Relaxed structures: HfZrTiN3

In HfZrTiN3, a fraction x of the Ti atoms was replaced by Cr. Every composition used one cell of 12 atoms with 2 of these sites, and the atoms and the lattice relaxed.

HfZrTiN3 (C2), relaxed in HSE06:
{"group": "C2", "cell": {"a": 5.445, "b": 9.446, "c": 3.145, "beta": 125.24}, "sites": [["Hf", "2b", 0, 0.1644, 0.5], ["N", "2a", 0, 0.0044, 0], ["N", "2a", 0, 0.3353, 0], ["N", "2a", 0, 0.6602, 0], ["Ti", "2b", 0, 0.4984, 0.5], ["Zr", "2b", 0, 0.8373, 0.5]]}

Hf2Zr2TiCrN6 (C2), spin-polarized, not the ground state, relaxed in PBEsol:
{"group": "C2", "cell": {"a": 5.43, "b": 9.362, "c": 5.43, "beta": 109.89}, "sites": [["Cr", "2a", 0, 0.7491, 0], ["Hf", "2a", 0, 0.4161, 0], ["Hf", "2b", 0, 0.9143, 0.5], ["N", "4c", 0.2445, 0.7542, 0.7548], ["N", "4c", 0.2474, 0.9064, 0.2483], ["N", "4c", 0.2478, 0.5892, 0.2487], ["Ti", "2b", 0, 0.2489, 0.5], ["Zr", "2a", 0, 0.0853, 0], ["Zr", "2b", 0, 0.5867, 0.5]]}

Hf2Zr2TiCrN6 (C2), spin-polarized, not the ground state, relaxed in HSE06:
{"group": "C2", "cell": {"a": 5.453, "b": 9.457, "c": 5.456, "beta": 109.8}, "sites": [["Cr", "2a", 0, 0.7501, 0], ["Hf", "2a", 0, 0.4131, 0], ["Hf", "2b", 0, 0.9118, 0.5], ["N", "4c", 0.2389, 0.7543, 0.7598], ["N", "4c", 0.2442, 0.5872, 0.2453], ["N", "4c", 0.2442, 0.9083, 0.2456], ["Ti", "2b", 0, 0.2479, 0.5], ["Zr", "2a", 0, 0.0885, 0], ["Zr", "2b", 0, 0.589, 0.5]]}

HfZrCrN3 (C2), spin-polarized, relaxed in r2SCAN:
{"group": "C2", "cell": {"a": 5.487, "b": 9.415, "c": 3.133, "beta": 124.8}, "sites": [["Cr", "2b", 0, 0.5006, 0.5], ["Hf", "2b", 0, 0.8381, 0.5], ["N", "2a", 0, 0.3429, 0], ["N", "2a", 0, 0.6622, 0], ["N", "2a", 0, 0.9954, 0], ["Zr", "2b", 0, 0.1608, 0.5]]}

HfZrCrN3 (started in C2), spin-polarized, relaxed in PBEsol:
{"group": "Imm2", "cell": {"a": 3.119, "b": 4.459, "c": 9.256}, "sites": [["Cr", "2b", 0, 0.5, 0.0012], ["Hf", "2b", 0, 0.5, 0.3364], ["N", "2a", 0, 0, 0.3437], ["N", "2a", 0, 0, 0.6606], ["N", "2a", 0, 0, 0.996], ["Zr", "2b", 0, 0.5, 0.662]]}

HfZrCrN3 (started in C2), spin-polarized, relaxed in HSE06:
{"group": "Imm2", "cell": {"a": 3.127, "b": 4.521, "c": 9.414}, "sites": [["Cr", "2b", 0, 0.5, 0.9996], ["Hf", "2b", 0, 0.5, 0.6615], ["N", "2a", 0, 0, 0.0036], ["N", "2a", 0, 0, 0.3369], ["N", "2a", 0, 0, 0.6592], ["Zr", "2b", 0, 0.5, 0.3392]]}
